Relaxed structures: SnSi3CGe3

Biaxial strain was applied to SnSi3CGe3 in the (001) plane. Positive strain is tensile. Indices refer to the conventional cell of the ordered crystal (Pmm2). The atoms and the rest of the lattice relaxed, so that the only stress is the imposed one.

SnSi3CGe3 (Pmm2), -1.2% biaxial strain in the (001) plane, relaxed in r2SCAN (VASP):
{"group": "Pmm2", "cell": {"a": 3.714, "b": 7.617, "c": 5.395}, "sites": [["C", "1c", 0.5, 0, 0.251], ["Ge", "1d", 0.5, 0.5, 0.2919], ["Ge", "2g", 0, 0.2079, 0.741], ["Si", "1a", 0, 0, 0.0674], ["Si", "2h", 0.5, 0.2018, 0.472], ["Sn", "1b", 0, 0.5, 0.9637]]}

SnSi3CGe3 (Pmm2), -1.2% biaxial strain in the (001) plane, relaxed in PBEsol (VASP):
{"group": "Pmm2", "cell": {"a": 3.641, "b": 7.685, "c": 5.387}, "sites": [["C", "1c", 0.5, 0, 0.2484], ["Ge", "1d", 0.5, 0.5, 0.3014], ["Ge", "2g", 0, 0.2039, 0.7439], ["Si", "1a", 0, 0, 0.0726], ["Si", "2h", 0.5, 0.1994, 0.4682], ["Sn", "1b", 0, 0.5, 0.9533]]}

SnSi3CGe3 (Pmm2), -2.4% biaxial strain in the (001) plane, relaxed in r2SCAN (VASP):
{"group": "Pmm2", "cell": {"a": 3.668, "b": 7.525, "c": 5.44}, "sites": [["C", "1c", 0.5, 0, 0.2503], ["Ge", "1d", 0.5, 0.5, 0.2922], ["Ge", "2g", 0, 0.2068, 0.7411], ["Si", "1a", 0, 0, 0.0683], ["Si", "2h", 0.5, 0.2022, 0.4717], ["Sn", "1b", 0, 0.5, 0.9637]]}

SnSi3CGe3 (Pmm2), -2.4% biaxial strain in the (001) plane, relaxed in PBEsol (VASP):
{"group": "Pmm2", "cell": {"a": 3.596, "b": 7.592, "c": 5.443}, "sites": [["C", "1c", 0.5, 0, 0.2484], ["Ge", "1d", 0.5, 0.5, 0.3009], ["Ge", "2g", 0, 0.2026, 0.7439], ["Si", "1a", 0, 0, 0.0735], ["Si", "2h", 0.5, 0.1999, 0.4681], ["Sn", "1b", 0, 0.5, 0.9532]]}

SnSi3CGe3 (Pmm2), -3.6% biaxial strain in the (001) plane, relaxed in r2SCAN (VASP):
{"group": "Pmm2", "cell": {"a": 3.623, "b": 7.432, "c": 5.488}, "sites": [["C", "1c", 0.5, 0, 0.2497], ["Ge", "1d", 0.5, 0.5, 0.2927], ["Ge", "2g", 0, 0.2055, 0.741], ["Si", "1a", 0, 0, 0.0696], ["Si", "2h", 0.5, 0.2024, 0.4713], ["Sn", "1b", 0, 0.5, 0.9633]]}

SnSi3CGe3 (Pmm2), -3.6% biaxial strain in the (001) plane, relaxed in PBEsol (VASP):
{"group": "Pmm2", "cell": {"a": 3.552, "b": 7.498, "c": 5.498}, "sites": [["C", "1c", 0.5, 0, 0.2485], ["Ge", "1d", 0.5, 0.5, 0.3004], ["Ge", "2g", 0, 0.2012, 0.7437], ["Si", "1a", 0, 0, 0.0744], ["Si", "2h", 0.5, 0.2004, 0.4682], ["Sn", "1b", 0, 0.5, 0.9528]]}

SnSi3CGe3 (Pmm2), -3.6% biaxial strain in the (001) plane, other dimensions held, relaxed in r2SCAN (VASP):
{"group": "Pmm2", "cell": {"a": 3.623, "b": 7.432, "c": 5.349}, "sites": [["C", "1c", 0.5, 0, 0.2478], ["Ge", "1d", 0.5, 0.5, 0.2953], ["Ge", "2g", 0, 0.2055, 0.7414], ["Si", "1a", 0, 0, 0.0708], ["Si", "2h", 0.5, 0.2024, 0.4706], ["Sn", "1b", 0, 0.5, 0.9622]]}

SnSi3CGe3 (Pmm2), -3.6% biaxial strain in the (001) plane, other dimensions held, relaxed in PBEsol (VASP):
{"group": "Pmm2", "cell": {"a": 3.552, "b": 7.498, "c": 5.332}, "sites": [["C", "1c", 0.5, 0, 0.2462], ["Ge", "1d", 0.5, 0.5, 0.3037], ["Ge", "2g", 0, 0.2017, 0.7446], ["Si", "1a", 0, 0, 0.0761], ["Si", "2h", 0.5, 0.2007, 0.4666], ["Sn", "1b", 0, 0.5, 0.9516]]}
